Computed properties of K2Sn2O5 (C2/m)

K2Sn2O5 was derived from K2Ti2O5 (C2/m) by replacing Ti by Sn.

Method
Structure relaxed by r2SCAN in the program VASP. Also run on that structure: the hybrid HSE06 (VASP). Relaxed separately: PBEsol (GPAW) and the machine-learned potential MACE-MPA-0.

Computing times, on virtual CPUs of a shared Intel Xeon server
Method | k-points | One run
r2SCAN (VASP) | 7×7×4 | not given
PBEsol (GPAW) | 7×7×4 | 3.2 min on 6 CPUs
TPSS (VASP) | 7×7×4 | not given
B3LYP (VASP) | 4×4×2 | not given
HSE06 (VASP) | 4×4×2 | not given
HSE06+BSE (VASP) | 6×6×4 | not given
MACE-MPA-0 | n/a | under 1 s on 1 CPU
One run is the wall time to compute the 9-atom cell from scratch, at fixed geometry with those k-points, plus any analysis of its bands, orbitals and charges, which differs between methods. The time of a method with +BSE in its name includes its semilocal bands and screening, but not the run whose gap it borrows.

A machine-learned potential finds that this structure, once disturbed, distorts and gains at least 32 meV per atom. Optical values are for the mean permittivity over polarisations, from direct transitions, broadened by 0.1 eV or more, and lack excitons, local fields and phonons. They have a k-mesh of their own (10×10×6), which can leave them a few per cent off. For HSE06 they come from the transitions of r2SCAN, all moved by the difference between the direct gaps, which can jump by a few tenths of an eV where that gap changes its k-point or its bands. The onset of absorption is not the band gap. In tests on known crystals, it was typically 23% too low in PBEsol and 8% too low in r2SCAN, but 9% too high with the hybrid HSE06. In tests on transparent crystals, the index at 589 nm was typically 11% too high in PBEsol and 6% too high in r2SCAN, and 3 or 4% off with the hybrid HSE06. In tests on known crystals, the index and extinction at 193 nm were typically 0.1 off, and at times 0.6. A method whose gap is too narrow can find absorption in a crystal that is really transparent at that wavelength.

Structure
The crystal is monoclinic (C2/m). Its primitive cell in extended XYZ format, in Å:
9
Lattice="5.9165 -1.9539 0.0903 5.9165 1.9539 0.0903 -1.071 0 6.9513" pbc="T T T"
O 0 0 0
O 0.954 0 4.354
O 9.808 0 2.778
O 3.783 0 0.101
O 6.979 0 7.031
K 3.892 0 4.415
K 6.87 0 2.717
Sn 0.767 0 6.249
Sn 9.995 0 0.883

K has 4 O at 2.61 to 2.94 Å; Sn has 5 O at 1.90 to 2.10 Å.

Stability
At 0 K, MACE-MPA-0 finds it unstable, with imaginary vibration at the zone centre (down to 100i cm⁻¹).

Properties
Property | r2SCAN | HSE06 | PBEsol | MACE-MPA-0
Band gap (eV) | 1.91 | 2.92 | 1.41 | n/a
Formation energy (eV/atom) | −1.706 | n/a | −1.583 | −1.677
Volume per atom (Å³) | 17.90 | n/a | 17.79 | 19.03
Onset of strong absorption (10 per μm), in eV | 3.41 | 4.24 | 2.88 | n/a
Reflectance at 589 nm (%) | 10.0 | 7.8 | 12.6 | n/a
Refractive index at 589 nm | 1.92 | 1.77 | 2.09 | n/a
Extinction coefficient at 193 nm | 0.39 | 0.55 | 0.54 | n/a
Bulk modulus (GPa) | n/a | n/a | n/a | 43

In r2SCAN the gap is nearly direct; the valence edge is mainly O p; the conduction edge is mainly Sn s, O p and O s. Excitons were added by the Bethe-Salpeter equation (HSE06+BSE, in VASP), on r2SCAN bands moved rigidly to the gap of HSE06. In tests, such excitons' binding energies lay 10 to 90% above those of published calculations. The ions are held still. In a polar crystal their screening weakens the real binding, at times severalfold if it is well under 1 eV. HSE06's gap is often 1 to 3 eV too narrow in a wide-gap crystal, and about 1 eV in a thin film, which puts the excitons too low by as much, and an index up to 15% too high. In HSE06+BSE, the lowest direct exciton's binding energy is 0.69 eV and the lowest bright exciton's energy is 2.26 eV. The binding energy counts from the smallest direct gap, and that exciton is bright.